Relaxed structures: Ca2Cu2Ga

Films of Ca2Cu2Ga with (100) faces were cut to different thicknesses. Each has the bulk's composition, and bare surfaces. The in-plane lattice was held at the bulk's, and all atoms relaxed.

Ca2Cu2Ga (Immm), relaxed in r2SCAN (our DFT code):
{"group": "Immm", "cell": {"a": 4.268, "b": 5.353, "c": 8.972}, "sites": [["Ca", "4i", 0, 0, 0.306], ["Cu", "4g", 0, 0.2525, 0], ["Ga", "2b", 0, 0.5, 0.5]]}

Ca2Cu2Ga (Immm), relaxed in PBEsol (our DFT code):
{"group": "Immm", "cell": {"a": 4.228, "b": 5.316, "c": 8.887}, "sites": [["Ca", "4i", 0, 0, 0.3049], ["Cu", "4g", 0, 0.2557, 0], ["Ga", "2b", 0, 0.5, 0.5]]}

Ca2Cu2Ga (Immm), relaxed in r2SCAN+D3(BJ)-ATM (our DFT code):
{"group": "Immm", "cell": {"a": 4.25, "b": 5.324, "c": 8.896}, "sites": [["Ca", "4i", 0, 0, 0.3051], ["Cu", "4g", 0, 0.2541, 0], ["Ga", "2b", 0, 0.5, 0.5]]}

Ca2Cu2Ga (Immm), relaxed in LDA (SIESTA):
{"group": "Immm", "cell": {"a": 4.185, "b": 5.242, "c": 8.697}, "sites": [["Ca", "4i", 0, 0, 0.303], ["Cu", "4g", 0, 0.2612, 0], ["Ga", "2b", 0, 0.5, 0.5]]}

The (100) surface of Ca2Cu2Ga (Immm), 4.2 Å film, relaxed in r2SCAN (our DFT code):
10
Lattice="8.9718 0 0 0 5.3528 0 0 0 15.1138" pbc="T T F"
Ca 1.934 2.676 6.311
Ca 7.038 2.676 6.311
Ga 0 0 6.443
Cu 4.486 1.181 6.852
Cu 4.486 4.172 6.852
Cu 0 1.496 8.261
Cu 0 3.857 8.261
Ga 4.486 2.676 8.671
Ca 2.552 0 8.803
Ca 6.42 0 8.803

The (100) surface of Ca2Cu2Ga (Immm), 4.2 Å film, relaxed in PBEsol (our DFT code):
10
Lattice="8.8869 0 0 0 5.3161 0 0 0 15.1138" pbc="T T F"
Ca 1.901 2.658 6.339
Ca 6.986 2.658 6.339
Ga 0 0 6.445
Cu 4.443 1.182 6.827
Cu 4.443 4.135 6.827
Cu 0 1.476 8.287
Cu 0 3.84 8.287
Ga 4.443 2.658 8.669
Ca 2.543 0 8.775
Ca 6.344 0 8.775

The (100) surface of Ca2Cu2Ga (Immm), 4.2 Å film, relaxed in r2SCAN+D3(BJ)-ATM (our DFT code):
10
Lattice="8.8958 0 0 0 5.3232 0 0 0 15.1138" pbc="T T F"
Ca 1.923 2.662 6.294
Ca 6.973 2.662 6.294
Ga 0 0 6.425
Cu 4.448 1.177 6.862
Cu 4.448 4.146 6.862
Cu 0 1.485 8.252
Cu 0 3.838 8.252
Ga 4.448 2.662 8.689
Ca 2.525 0 8.819
Ca 6.371 0 8.819

The (100) surface of Ca2Cu2Ga (Immm), 4.2 Å film, relaxed in LDA (SIESTA):
10
Lattice="8.6965 0 0 0 5.2416 0 0 0 15.1138" pbc="T T F"
Ga 0 0 6.44
Ca 1.861 2.621 6.363
Ca 6.835 2.621 6.363
Cu 4.348 1.165 6.808
Cu 4.348 4.076 6.808
Cu 0 1.456 8.306
Cu 0 3.786 8.306
Ga 4.348 2.621 8.674
Ca 2.487 0 8.751
Ca 6.21 0 8.751

The (100) surface of Ca2Cu2Ga (Immm), 6.3 Å film, relaxed in r2SCAN (our DFT code):
15
Lattice="8.9718 0 0 0 5.3528 0 0 0 17.2277" pbc="T T F"
Ca 1.853 2.676 6.365
Ca 7.119 2.676 6.365
Cu 4.486 1.252 6.616
Cu 4.486 4.101 6.616
Ga 0 0 6.704
Ca 2.662 0 8.614
Ca 6.31 0 8.614
Cu 0 1.483 8.614
Ga 4.486 2.676 8.614
Cu 0 3.87 8.614
Ga 0 0 10.524
Cu 4.486 1.252 10.611
Cu 4.486 4.101 10.611
Ca 1.853 2.676 10.863
Ca 7.119 2.676 10.863

The (100) surface of Ca2Cu2Ga (Immm), 6.3 Å film, relaxed in PBEsol (our DFT code):
15
Lattice="8.8869 0 0 0 5.3161 0 0 0 17.2277" pbc="T T F"
Ca 1.835 2.658 6.4
Ca 7.052 2.658 6.4
Cu 4.443 1.241 6.619
Cu 4.443 4.075 6.619
Ga 0 0 6.697
Ca 2.644 0 8.614
Ca 6.243 0 8.614
Cu 0 1.468 8.614
Ga 4.443 2.658 8.614
Cu 0 3.848 8.614
Ga 0 0 10.531
Cu 4.443 1.241 10.608
Cu 4.443 4.075 10.608
Ca 1.835 2.658 10.828
Ca 7.052 2.658 10.828

The (100) surface of Ca2Cu2Ga (Immm), 6.3 Å film, relaxed in r2SCAN+D3(BJ)-ATM (our DFT code):
15
Lattice="8.8958 0 0 0 5.3232 0 0 0 17.2277" pbc="T T F"
Ca 1.836 2.662 6.344
Ca 7.06 2.662 6.344
Cu 4.448 1.246 6.617
Cu 4.448 4.078 6.617
Ga 0 0 6.687
Ca 2.632 0 8.614
Ca 6.264 0 8.614
Cu 0 1.469 8.614
Ga 4.448 2.662 8.614
Cu 0 3.854 8.614
Ga 0 0 10.54
Cu 4.448 1.246 10.611
Cu 4.448 4.078 10.611
Ca 1.836 2.662 10.883
Ca 7.06 2.662 10.883

The (100) surface of Ca2Cu2Ga (Immm), 6.3 Å film, relaxed in LDA (SIESTA):
15
Lattice="8.6965 0 0 0 5.2416 0 0 0 17.2277" pbc="T T F"
Ca 1.799 2.621 6.429
Ca 6.897 2.621 6.429
Cu 4.348 1.214 6.615
Cu 4.348 4.027 6.615
Ga 0 0 6.691
Ca 2.572 0 8.614
Ca 6.125 0 8.614
Cu 0 1.458 8.614
Ga 4.348 2.621 8.614
Cu 0 3.784 8.614
Ga 0 0 10.537
Cu 4.348 1.214 10.613
Cu 4.348 4.027 10.613
Ca 1.799 2.621 10.799
Ca 6.897 2.621 10.799

The (100) surface of Ca2Cu2Ga (Immm), 8.5 Å film, relaxed in r2SCAN (our DFT code):
20
Lattice="8.9718 0 0 0 5.3528 0 0 0 19.3415" pbc="T T F"
Ca 1.803 2.676 6.334
Ca 7.169 2.676 6.334
Ga 0 0 6.553
Cu 4.486 1.286 6.657
Cu 4.486 4.067 6.657
Cu 0 1.422 8.541
Cu 0 3.931 8.541
Ca 2.686 0 8.62
Ca 6.286 0 8.62
Ga 4.486 2.676 8.709
Ga 0 0 10.632
Ca 1.8 2.676 10.722
Ca 7.172 2.676 10.722
Cu 4.486 1.254 10.801
Cu 4.486 4.099 10.801
Cu 0 1.39 12.684
Cu 0 3.963 12.684
Ga 4.486 2.676 12.788
Ca 2.683 0 13.008
Ca 6.289 0 13.008

The (100) surface of Ca2Cu2Ga (Immm), 8.5 Å film, relaxed in PBEsol (our DFT code):
20
Lattice="8.8869 0 0 0 5.3161 0 0 0 19.3415" pbc="T T F"
Ca 1.79 2.658 6.376
Ca 7.097 2.658 6.376
Ga 0 0 6.565
Cu 4.443 1.269 6.667
Cu 4.443 4.047 6.667
Ca 2.662 0 8.629
Ca 6.225 0 8.629
Cu 0 1.414 8.555
Cu 0 3.902 8.555
Ga 4.443 2.658 8.71
Ga 0 0 10.631
Ca 1.782 2.658 10.713
Ca 7.105 2.658 10.713
Cu 4.443 1.244 10.786
Cu 4.443 4.072 10.786
Cu 0 1.389 12.674
Cu 0 3.927 12.674
Ga 4.443 2.658 12.777
Ca 2.654 0 12.966
Ca 6.233 0 12.966

The (100) surface of Ca2Cu2Ga (Immm), 8.5 Å film, relaxed in r2SCAN+D3(BJ)-ATM (our DFT code):
20
Lattice="8.8958 0 0 0 5.3232 0 0 0 19.3415" pbc="T T F"
Ca 1.792 2.662 6.332
Ca 7.104 2.662 6.332
Ga 0 0 6.555
Cu 4.448 1.275 6.66
Cu 4.448 4.048 6.66
Cu 0 1.415 8.546
Cu 0 3.908 8.546
Ca 2.657 0 8.623
Ca 6.239 0 8.623
Ga 4.448 2.662 8.709
Ga 0 0 10.632
Ca 1.791 2.662 10.718
Ca 7.105 2.662 10.718
Cu 4.448 1.246 10.796
Cu 4.448 4.077 10.796
Cu 0 1.387 12.681
Cu 0 3.937 12.681
Ga 4.448 2.662 12.787
Ca 2.656 0 13.01
Ca 6.24 0 13.01

The (100) surface of Ca2Cu2Ga (Immm), 8.5 Å film, relaxed in LDA (SIESTA):
20
Lattice="8.6965 0 0 0 5.2416 0 0 0 19.3415" pbc="T T F"
Ca 1.754 2.621 6.416
Ca 6.943 2.621 6.416
Ga 0 0 6.579
Cu 4.348 1.233 6.671
Cu 4.348 4.008 6.671
Ca 2.586 0 8.632
Ca 6.111 0 8.632
Cu 0 1.415 8.57
Cu 0 3.827 8.57
Ga 4.348 2.621 8.707
Ga 0 0 10.635
Ca 1.762 2.621 10.709
Ca 6.934 2.621 10.709
Cu 4.348 1.206 10.771
Cu 4.348 4.036 10.771
Cu 0 1.387 12.671
Cu 0 3.854 12.671
Ga 4.348 2.621 12.762
Ca 2.594 0 12.926
Ca 6.102 0 12.926
